Relaxed structures: In3Al2As2Sb3

In In3Al2As2Sb3, every As atom was replaced by N or P. Each began in the structure of In3Al2As2Sb3, and the atoms and the lattice relaxed within its symmetry.

In3Al2N2Sb3 (Imm2), relaxed in PBE (VASP):
{"group": "Imm2", "cell": {"a": 4.001, "b": 4.131, "c": 28.814}, "sites": [["Al", "2a", 0, 0, 0.8143], ["Al", "2a", 0, 0, 0.9983], ["In", "2a", 0, 0, 0.1896], ["In", "2a", 0, 0, 0.4389], ["In", "2a", 0, 0, 0.5552], ["N", "2b", 0, 0.5, 0.5179], ["N", "2b", 0, 0.5, 0.9799], ["Sb", "2b", 0, 0.5, 0.1257], ["Sb", "2b", 0, 0.5, 0.3728], ["Sb", "2b", 0, 0.5, 0.7575]]}

In3Al2P2Sb3 (Imm2), relaxed in PBE (VASP):
{"group": "Imm2", "cell": {"a": 4.371, "b": 4.371, "c": 30.831}, "sites": [["Al", "2a", 0, 0, 0.806], ["Al", "2a", 0, 0, 0.9987], ["In", "2a", 0, 0, 0.1978], ["In", "2a", 0, 0, 0.414], ["In", "2a", 0, 0, 0.5834], ["P", "2b", 0, 0.5, 0.5363], ["P", "2b", 0, 0.5, 0.961], ["Sb", "2b", 0, 0.5, 0.1408], ["Sb", "2b", 0, 0.5, 0.3563], ["Sb", "2b", 0, 0.5, 0.7556]]}

In3Al2P2Sb3 (Imm2), held on the lattice of In3Al2As2Sb3, relaxed in PBE (VASP):
{"group": "Imm2", "cell": {"a": 4.443, "b": 4.445, "c": 31.302}, "sites": [["Al", "2a", 0, 0, 0.806], ["Al", "2a", 0, 0, 0.9987], ["In", "2a", 0, 0, 0.1979], ["In", "2a", 0, 0, 0.4137], ["In", "2a", 0, 0, 0.5837], ["P", "2b", 0, 0.5, 0.5366], ["P", "2b", 0, 0.5, 0.9607], ["Sb", "2b", 0, 0.5, 0.141], ["Sb", "2b", 0, 0.5, 0.3562], ["Sb", "2b", 0, 0.5, 0.7556]]}
